Computed properties of LaNiAu2 (Cmcm)

The starting structure is a calculated one, made by putting other elements into a structure from the Materials Project or the Crystallography Open Database and relaxing it with the learned potential PET-OMat.

The geometry is from r2SCAN (our DFT code, 500 eV cutoff) under symmetry constraints. Single-point runs followed with the hybrid HSE06 (our DFT code). Values from PBEsol (our DFT code) and the machine-learned potential PET-OMat-S follow a separate relaxation.

Computing times, on virtual CPUs of a shared AMD EPYC server
Method | k-points | One run
r2SCAN (our DFT code) | 10×10×5 | 1.7 min on 1 CPU
r2SCAN (VASP) | 10×10×5 | not given
PBEsol (our DFT code) | 10×10×5 | 67 s on 1 CPU
r2SCAN+rVV10 (our DFT code) | 10×10×5 | 75 s on 1 CPU
HSE06 (our DFT code) | 10×10×5 | 1.8 min on 16 CPUs
HISS (our DFT code) | 10×10×5 | 71 s on 16 CPUs
PET-OMat-S | n/a | under 1 s on 1 CPU
PBEsol+DMFT (w2dynamics) | 10×10×4 | not given
One run is the wall time to compute the 8-atom cell from scratch, at fixed geometry with those k-points, plus any analysis of its bands, orbitals and charges, which differs between methods. DMFT's k-points and times are for primitive cells, which can have fewer atoms, and one run covers its bands and all the iterations of its loop.

The properties listed below are for a state with no moment on Ni. HSE06 tends to make a metal's bands too wide and its moments too large, so a GGA is often nearer to measurement. The density of states is a broadened average over interpolated bands, and can be 20% or more from the value at the Fermi level itself.

The crystal is orthorhombic (Cmcm). Its primitive cell in fractional coordinates:
a, b, c = 5.384, 5.384, 7.542 Å; α, β, γ = 90°, 90°, 133.85°
Ni 0.2213 0.7787 0.25
Ni 0.7787 0.2213 0.75
La 0.9358 0.0642 0.25
La 0.0642 0.9358 0.75
Au 0.6461 0.3539 0.0564
Au 0.3539 0.6461 0.9436
Au 0.3539 0.6461 0.5564
Au 0.6461 0.3539 0.4436

At 0 K, PBEsol finds no imaginary vibration at the zone centre.

Property | r2SCAN | HSE06 | PBEsol | PET-OMat-S
Formation energy (eV/atom) | −0.621 | n/a | −0.592 | −0.616
Volume per atom (Å³) | 19.71 | n/a | 19.08 | 20.01
Bulk modulus (GPa) | n/a | n/a | 119 | 100
Density of states at E_F (states/eV per atom) | 0.50 | 0.39 | 0.53 | n/a
Shear modulus (GPa) | n/a | n/a | 39 | 31
Debye temperature from elasticity (K) | n/a | n/a | 219 | 196
Highest phonon at Γ (cm⁻¹) | n/a | n/a | 186 | 173

It has no band gap in r2SCAN. It has none in HSE06 or HISS either. Dynamical mean-field theory (PBEsol+DMFT in w2dynamics; U = 8.5 eV and J = 0.93 eV on Ni d; no 4f states) describes the paramagnet at 600 K. Such results depend on U and J. The paramagnet is a Fermi liquid. It has a mass enhancement of 1.3 and no large unscreened d moment.